Ba2MgInSiGe (Cm)

This crystal was modelled from Ba2MgInGe2 (Pm; itself made from BaInGe by substitution) by replacing 50% of the Ge by Si in an ordered pattern.

Method
The DFT code relaxed the cell in PBEsol, with the DFT code's soft PAW datasets, plane waves to 420 eV, Gaussian smearing of 0.1 eV. A copy was also relaxed with the machine-learned potential PET-MAD-S 1.6 and r2SCAN.

Computing times, on virtual CPUs of a shared Intel Xeon (Granite Rapids) server
Method | k-points | One run
PBEsol | 5×5×5 | 1.7 min on 1 CPU
r2SCAN | 5×5×5 | 3 min on 2 CPUs
PET-MAD-S 1.6 | n/a | under 1 s on 1 CPU
One run is the wall time to compute the 12-atom cell from scratch, at fixed geometry with those k-points, plus any analysis of its bands, orbitals and charges, which differs between methods.

The density of states is a broadened average over interpolated bands, and can be 20% or more from the value at the Fermi level itself.

Structure
data_Ba2MgInSiGe
_symmetry_space_group_name_H-M 'Cm'
_symmetry_Int_Tables_number 8
_cell_length_a 9.16
_cell_length_b 9.885
_cell_length_c 9.159
_cell_angle_alpha 90
_cell_angle_beta 120
_cell_angle_gamma 90
loop_
_atom_site_label
_atom_site_fract_x
_atom_site_fract_y
_atom_site_fract_z
Mg1 0.8325 0 0.1689
Mg2 0.3386 0 0.1733
Si1 0.666 0 0.3309
Ge1 0.1631 0 0.3272
Ge2 0.1689 0 0.8384
Si2 0.668 0 0.8354
In1 0.8279 0 0.6611
In2 0.3341 0 0.6629
Ba1 0.4979 0.2505 0.9957
Ba2 0.0026 0.2484 0.5052

Properties
Method | Formation energy (eV/atom) | Volume per atom (Å³) | Bulk modulus (GPa) | Density of states within 0.4 eV of E_F (states/eV per atom)
PBEsol | −0.422 | 29.93 | n/a | 0.48
PET-MAD-S 1.6 | −0.526 | 30.90 | 39 | n/a
r2SCAN | −0.502 | 31.15 | n/a | 0.42

It has no band gap in PBEsol, and the states at the Fermi level are mainly Ba d and In p.

Stability
At 0 K, PET-MAD-S 1.6 finds no imaginary vibration in a supercell of 48 atoms.